Relaxed structures: Nb10Ge7

Films of Nb10Ge7 were cut with (10-10), (11-20) or (10-11) faces. Each has the bulk's composition, and bare surfaces. The in-plane lattice was held at the bulk's, and all atoms relaxed.

The (10-10) surface of Nb10Ge7 (P-31m), 13.4 Å film, relaxed in r2SCAN:
34
Lattice="7.8063 0 0 0 5.3905 0 0 0 24.9631" pbc="T T F"
Ge 5.485 1.272 6.399
Ge 2.321 4.119 6.399
Nb 0 0 6.994
Nb 0 2.695 6.95
Nb 2.837 1.544 7.269
Nb 4.97 3.846 7.269
Ge 3.903 0 8.982
Ge 0.879 1.325 9.127
Nb 5.957 1.48 9.129
Nb 1.849 3.91 9.129
Ge 6.927 4.065 9.127
Nb 2.902 1.442 10.853
Nb 4.905 3.948 10.853
Nb 0 0 11.366
Nb 0 2.695 11.362
Ge 5.436 1.336 11.76
Ge 2.371 4.055 11.76
Ge 1.532 1.336 13.203
Ge 6.274 4.055 13.203
Nb 3.903 0 13.597
Nb 3.903 2.695 13.601
Nb 6.805 1.442 14.11
Nb 1.002 3.948 14.11
Ge 4.782 1.325 15.837
Nb 2.054 1.48 15.834
Nb 5.753 3.91 15.834
Ge 3.024 4.065 15.837
Ge 0 0 15.981
Nb 6.74 1.544 17.694
Nb 1.067 3.846 17.694
Nb 3.903 0 17.969
Nb 3.903 2.695 18.013
Ge 1.582 1.272 18.564
Ge 6.224 4.119 18.564

The (10-10) surface of Nb10Ge7 (P-31m), 13.4 Å film, relaxed in PBEsol:
34
Lattice="7.7541 0 0 0 5.3529 0 0 0 24.9631" pbc="T T F"
Ge 5.43 1.248 6.452
Ge 2.324 4.105 6.452
Nb 0 0 7.017
Nb 0 2.676 6.984
Nb 2.799 1.535 7.302
Nb 4.955 3.818 7.302
Ge 3.877 0 8.996
Ge 0.867 1.309 9.151
Nb 5.92 1.47 9.162
Nb 1.835 3.882 9.162
Ge 6.887 4.044 9.151
Nb 2.882 1.428 10.861
Nb 4.872 3.925 10.861
Nb 0 0 11.375
Nb 0 2.676 11.37
Ge 5.398 1.324 11.767
Ge 2.356 4.029 11.767
Ge 1.521 1.324 13.197
Ge 6.233 4.029 13.197
Nb 3.877 0 13.588
Nb 3.877 2.676 13.593
Nb 6.759 1.428 14.102
Nb 0.995 3.925 14.102
Ge 4.744 1.309 15.813
Nb 2.043 1.47 15.801
Nb 5.712 3.882 15.801
Ge 3.01 4.044 15.813
Ge 0 0 15.967
Nb 6.676 1.535 17.661
Nb 1.078 3.818 17.661
Nb 3.877 0 17.947
Nb 3.877 2.676 17.979
Ge 1.553 1.248 18.511
Ge 6.201 4.105 18.511

The (11-20) surface of Nb10Ge7 (P-31m), 7.8 Å film, relaxed in r2SCAN:
34
Lattice="5.3905 0 0 0 13.521 0 0 0 20.5502" pbc="T T F"
Nb 1.346 0 6.847
Ge 4.082 4.009 6.799
Ge 4.082 9.512 6.799
Nb 1.492 4.629 7.434
Nb 1.492 8.892 7.434
Ge 4.038 0 7.451
Ge 5.371 6.76 7.753
Nb 0.03 2.175 8.335
Nb 0.03 11.346 8.335
Nb 2.667 2.145 8.368
Nb 2.667 11.376 8.368
Nb 3.902 5.056 9.234
Nb 3.902 8.465 9.234
Ge 1.288 0 9.386
Ge 1.316 4.046 9.927
Ge 1.316 9.475 9.927
Nb 1.459 6.76 10.097
Nb 3.932 0 10.453
Ge 4.074 2.715 10.623
Ge 4.074 10.806 10.623
Ge 4.103 6.76 11.164
Nb 1.489 1.705 11.316
Nb 1.489 11.816 11.316
Nb 2.723 4.615 12.183
Nb 5.361 4.586 12.215
Nb 2.723 8.906 12.183
Nb 5.361 8.935 12.215
Ge 0.02 0 12.797
Nb 3.899 2.132 13.116
Ge 1.353 6.76 13.099
Nb 3.899 11.389 13.116
Nb 4.044 6.76 13.703
Ge 1.308 2.752 13.751
Ge 1.308 10.769 13.751

The (11-20) surface of Nb10Ge7 (P-31m), 7.8 Å film, relaxed in PBEsol:
34
Lattice="5.3529 0 0 0 13.4305 0 0 0 20.5502" pbc="T T F"
Ge 4.102 4.002 6.824
Ge 4.102 9.429 6.824
Nb 1.36 0 6.855
Ge 4.033 0 7.471
Nb 1.495 4.625 7.462
Nb 1.495 8.805 7.462
Ge 5.289 6.715 7.754
Nb 2.67 2.146 8.369
Nb 0.059 2.164 8.35
Nb 0.059 11.267 8.35
Nb 2.67 11.285 8.369
Nb 3.879 5.013 9.256
Nb 3.879 8.417 9.256
Ge 1.323 0 9.381
Ge 1.299 4.03 9.933
Ge 1.299 9.4 9.933
Nb 1.396 6.715 10.118
Nb 3.957 0 10.433
Ge 4.054 2.685 10.618
Ge 4.054 10.746 10.618
Ge 4.03 6.715 11.169
Nb 1.474 1.702 11.294
Nb 1.474 11.728 11.294
Nb 2.683 4.569 12.181
Nb 5.293 4.551 12.2
Nb 2.683 8.861 12.181
Nb 5.293 8.879 12.2
Ge 0.064 0 12.796
Nb 3.858 2.09 13.088
Ge 1.32 6.715 13.079
Nb 3.858 11.341 13.088
Ge 1.25 2.713 13.726
Nb 3.992 6.715 13.695
Ge 1.25 10.717 13.726

The (10-11) surface of Nb10Ge7 (P-31m), 8.4 Å film, relaxed in r2SCAN:
34
Lattice="9.4866 0.0004 0 -3.2121 7.1149 0 0 0 21.0858" pbc="T T F"
Nb 8.756 0.697 6.806
Ge 5.748 5.173 6.95
Nb 3.12 5.655 7.179
Ge 0.342 5.414 7.336
Nb 1.173 2.825 7.552
Nb 7.799 3.516 7.707
Ge 6.352 1.218 7.82
Ge 3.202 1.336 7.883
Nb -1.842 6.676 8.426
Nb 4.748 3.253 8.64
Ge -0.322 1.587 9.239
Nb 4.571 6.364 9.197
Ge 2.55 4.469 9.468
Nb 1.507 7.014 9.497
Nb -0.207 4.239 9.771
Ge 6.62 4.682 9.986
Nb 2.305 2.023 10.493
Nb 6.881 2.124 10.593
Ge -0.647 6.58 11.1
Nb 6.18 7.023 11.315
Nb 4.466 4.248 11.588
Ge 3.424 6.793 11.618
Ge 0.021 2.559 11.846
Nb 1.402 4.898 11.889
Nb 4.438 0.894 12.446
Nb -1.671 4.585 12.66
Ge 5.984 2.811 13.203
Ge 2.833 2.929 13.266
Nb 1.386 0.631 13.379
Nb 8.013 1.322 13.534
Ge 5.632 5.848 13.75
Nb 2.854 5.606 13.907
Ge 0.226 6.089 14.135
Nb 0.43 3.451 14.28

The (10-11) surface of Nb10Ge7 (P-31m), 8.4 Å film, relaxed in PBEsol:
34
Lattice="9.4223 0 0 -3.1906 7.0673 0 0 0 21.0858" pbc="T T F"
Nb 8.699 0.705 6.828
Ge 5.721 5.145 6.964
Nb 3.099 5.602 7.193
Ge 0.342 5.398 7.369
Nb 1.178 2.827 7.584
Nb 7.746 3.487 7.732
Ge 6.302 1.211 7.844
Ge 3.19 1.318 7.889
Nb -1.838 6.637 8.444
Nb 4.708 3.246 8.638
Ge -0.319 1.581 9.249
Nb 4.538 6.319 9.196
Ge 2.527 4.447 9.482
Nb 1.499 6.976 9.524
Nb -0.201 4.219 9.786
Ge 6.577 4.647 9.987
Nb 2.293 2.012 10.489
Nb 6.83 2.107 10.597
Ge -0.645 6.539 11.099
Nb 6.133 6.967 11.3
Nb 4.434 4.21 11.562
Ge 3.406 6.739 11.604
Ge 0.02 2.538 11.837
Nb 1.395 4.867 11.89
Nb 4.415 0.873 12.447
Nb -1.652 4.549 12.642
Ge 5.933 2.801 13.197
Ge 2.821 2.908 13.242
Nb 1.378 0.632 13.353
Nb 7.945 1.292 13.502
Ge 5.59 5.788 13.717
Nb 2.833 5.584 13.893
Ge 0.212 6.041 14.122
Nb 0.424 3.414 14.258
